Relaxed structures: CrHfCN

One point defect at a time was put into CrHfCN: C vacancy (site 2 of 3); Hf-on-Cr antisite (site 1 of 3); Cr vacancy (site 3 of 3). The perfect cell has 48 atoms. Its lattice was held, and the atoms relaxed.

A neutral C vacancy (site 2 of 3) in CrHfCN (P3m1), 48-atom cell, spin-polarized, relaxed in r2SCAN:
{"group": "P3m1", "cell": {"a": 6.331, "c": 14.851}, "sites": [["C", "1a", 0, 0, 0.9064], ["C", "1b", "1/3", "2/3", 0.0931], ["C", "3d", 0.3342, 0.1671, 0.0924], ["C", "3d", 0.5002, 0.0003, 0.9064], ["C", "3d", 0.5006, 0.0011, 0.4246], ["Cr", "1a", 0, 0, 0.1633], ["Cr", "1b", "1/3", "2/3", 0.8367], ["Cr", "1c", "2/3", "1/3", 0.4941], ["Cr", "3d", 0.0005, 0.5003, 0.1631], ["Cr", "3d", 0.1699, 0.3397, 0.5004], ["Cr", "3d", 0.3339, 0.167, 0.8369], ["Hf", "1a", 0, 0, 0.6664], ["Hf", "1b", "1/3", "2/3", 0.3359], ["Hf", "1c", "2/3", "1/3", 0.0003], ["Hf", "3d", 0.1666, 0.3331, 0], ["Hf", "3d", 0.3405, 0.1702, 0.3309], ["Hf", "3d", 0.5008, 0.0017, 0.666], ["N", "1b", "1/3", "2/3", 0.5776], ["N", "1c", "2/3", "1/3", 0.2534], ["N", "1c", "2/3", "1/3", 0.7446], ["N", "3d", 0.1647, 0.3295, 0.2523], ["N", "3d", 0.1677, 0.3355, 0.7448], ["N", "3d", 0.3291, 0.1646, 0.5824]]}

A neutral C vacancy (site 2 of 3) in CrHfCN (P3m1), 48-atom cell, spin-polarized, relaxed in PBEsol:
{"group": "P3m1", "cell": {"a": 6.248, "c": 14.569}, "sites": [["C", "1a", 0, 0, 0.9044], ["C", "1b", "1/3", "2/3", 0.0958], ["C", "3d", 0.3347, 0.1674, 0.0952], ["C", "3d", 0.5, 0, 0.9037], ["C", "3d", 0.5001, 0.0002, 0.4261], ["Cr", "1a", 0, 0, 0.1636], ["Cr", "1b", "1/3", "2/3", 0.837], ["Cr", "1c", "2/3", "1/3", 0.4956], ["Cr", "3d", 0.001, 0.5005, 0.1635], ["Cr", "3d", 0.1881, 0.3761, 0.5042], ["Cr", "3d", 0.3312, 0.1656, 0.8365], ["Hf", "1a", 0, 0, 0.6595], ["Hf", "1b", "1/3", "2/3", 0.3343], ["Hf", "1c", "2/3", "1/3", 0.9997], ["Hf", "3d", 0.1667, 0.3333, 0.0001], ["Hf", "3d", 0.3383, 0.1692, 0.3317], ["Hf", "3d", 0.501, 0.0021, 0.6665], ["N", "1b", "1/3", "2/3", 0.5809], ["N", "1c", "2/3", "1/3", 0.253], ["N", "1c", "2/3", "1/3", 0.7477], ["N", "3d", 0.165, 0.3299, 0.2488], ["N", "3d", 0.1655, 0.3311, 0.7475], ["N", "3d", 0.3304, 0.1652, 0.5765]]}

A neutral Hf-on-Cr antisite (site 1 of 3) in CrHfCN (P3m1), 48-atom cell, spin-polarized, relaxed in r2SCAN:
{"group": "P3m1", "cell": {"a": 6.331, "c": 14.851}, "sites": [["C", "1a", 0, 0, 0.0937], ["C", "1c", "2/3", "1/3", 0.4238], ["C", "1c", "2/3", "1/3", 0.9077], ["C", "3d", 0.0009, 0.5004, 0.0947], ["C", "3d", 0.1666, 0.3332, 0.4239], ["C", "3d", 0.1713, 0.3427, 0.9118], ["Cr", "1b", "1/3", "2/3", 0.4932], ["Cr", "1c", "2/3", "1/3", 0.1662], ["Cr", "3d", 0.167, 0.3341, 0.1649], ["Cr", "3d", 0.3339, 0.1669, 0.4937], ["Cr", "3d", 0.5003, 0.0006, 0.8373], ["Hf", "1a", 0, 0, 0.3326], ["Hf", "1a", 0, 0, 0.8324], ["Hf", "1b", "1/3", "2/3", 0.0037], ["Hf", "1c", "2/3", "1/3", 0.6649], ["Hf", "3d", 0.0001, 0.5, 0.3326], ["Hf", "3d", 0.1688, 0.3376, 0.66], ["Hf", "3d", 0.3348, 0.1674, 0.0047], ["N", "1a", 0, 0, 0.5827], ["N", "1b", "1/3", "2/3", 0.2505], ["N", "1b", "1/3", "2/3", 0.7429], ["N", "3d", 0.3336, 0.1668, 0.2503], ["N", "3d", 0.3336, 0.1668, 0.7451], ["N", "3d", 0.5006, 0.0013, 0.5829]]}

A neutral Hf-on-Cr antisite (site 1 of 3) in CrHfCN (P3m1), 48-atom cell, spin-polarized, relaxed in PBEsol:
{"group": "P3m1", "cell": {"a": 6.248, "c": 14.569}, "sites": [["C", "1a", 0, 0, 0.0971], ["C", "1c", "2/3", "1/3", 0.4264], ["C", "1c", "2/3", "1/3", 0.9047], ["C", "3d", 0.1667, 0.3334, 0.4264], ["C", "3d", 0.1739, 0.3477, 0.9102], ["C", "3d", 0.5008, 0.0015, 0.0976], ["Cr", "1b", "1/3", "2/3", 0.4953], ["Cr", "1c", "2/3", "1/3", 0.1654], ["Cr", "3d", 0.0015, 0.5008, 0.8383], ["Cr", "3d", 0.1664, 0.3329, 0.1657], ["Cr", "3d", 0.3335, 0.1667, 0.4953], ["Hf", "1a", 0, 0, 0.3347], ["Hf", "1a", 0, 0, 0.83], ["Hf", "1b", "1/3", "2/3", 0.0048], ["Hf", "1c", "2/3", "1/3", 0.6633], ["Hf", "3d", 0.1689, 0.3378, 0.6585], ["Hf", "3d", 0.3348, 0.1674, 0.0031], ["Hf", "3d", 0.5, 0, 0.3346], ["N", "1a", 0, 0, 0.5785], ["N", "1b", "1/3", "2/3", 0.248], ["N", "1b", "1/3", "2/3", 0.7451], ["N", "3d", 0.3336, 0.1668, 0.2482], ["N", "3d", 0.3355, 0.1677, 0.7459], ["N", "3d", 0.5007, 0.0014, 0.5785]]}

A neutral Cr vacancy (site 3 of 3) in CrHfCN (P3m1), 48-atom cell, spin-polarized, relaxed in r2SCAN:
{"group": "P3m1", "cell": {"a": 6.331, "c": 14.851}, "sites": [["C", "1a", 0, 0, 0.4226], ["C", "1a", 0, 0, 0.9082], ["C", "1b", "1/3", "2/3", 0.0937], ["C", "3d", 0.001, 0.5005, 0.9078], ["C", "3d", 0.3507, 0.1753, 0.0927], ["C", "3d", 0.5019, 0.0038, 0.4256], ["Cr", "1b", "1/3", "2/3", 0.8394], ["Cr", "1c", "2/3", "1/3", 0.4921], ["Cr", "3d", 0.1664, 0.3328, 0.4937], ["Cr", "3d", 0.3311, 0.1656, 0.8379], ["Cr", "3d", 0.5032, 0.0064, 0.161], ["Hf", "1a", 0, 0, 0.6664], ["Hf", "1b", "1/3", "2/3", 0.3327], ["Hf", "1c", "2/3", "1/3", 0.9959], ["Hf", "3d", 0.1654, 0.3308, 0.0038], ["Hf", "3d", 0.3281, 0.1641, 0.3263], ["Hf", "3d", 0.5001, 0.0002, 0.6664], ["N", "1b", "1/3", "2/3", 0.5853], ["N", "1c", "2/3", "1/3", 0.2475], ["N", "1c", "2/3", "1/3", 0.7469], ["N", "3d", 0.1668, 0.3337, 0.7475], ["N", "3d", 0.1732, 0.3463, 0.2533], ["N", "3d", 0.3322, 0.1661, 0.5859]]}

A neutral Cr vacancy (site 3 of 3) in CrHfCN (P3m1), 48-atom cell, spin-polarized, relaxed in PBEsol:
{"group": "P3m1", "cell": {"a": 6.248, "c": 14.569}, "sites": [["C", "1a", 0, 0, 0.4247], ["C", "1a", 0, 0, 0.906], ["C", "1b", "1/3", "2/3", 0.0968], ["C", "3d", 0.0033, 0.5017, 0.9052], ["C", "3d", 0.3505, 0.1753, 0.0951], ["C", "3d", 0.5025, 0.005, 0.4272], ["Cr", "1b", "1/3", "2/3", 0.8396], ["Cr", "1c", "2/3", "1/3", 0.4931], ["Cr", "3d", 0.1655, 0.3309, 0.4958], ["Cr", "3d", 0.3288, 0.1644, 0.8367], ["Cr", "3d", 0.5045, 0.009, 0.1612], ["Hf", "1a", 0, 0, 0.6665], ["Hf", "1b", "1/3", "2/3", 0.3343], ["Hf", "1c", "2/3", "1/3", 0.9942], ["Hf", "3d", 0, 0.5, 0.6663], ["Hf", "3d", 0.1655, 0.3311, 0.0041], ["Hf", "3d", 0.328, 0.164, 0.3271], ["N", "1b", "1/3", "2/3", 0.5824], ["N", "1c", "2/3", "1/3", 0.2446], ["N", "1c", "2/3", "1/3", 0.7494], ["N", "3d", 0.1667, 0.3334, 0.7501], ["N", "3d", 0.1732, 0.3464, 0.2502], ["N", "3d", 0.3326, 0.1663, 0.5826]]}
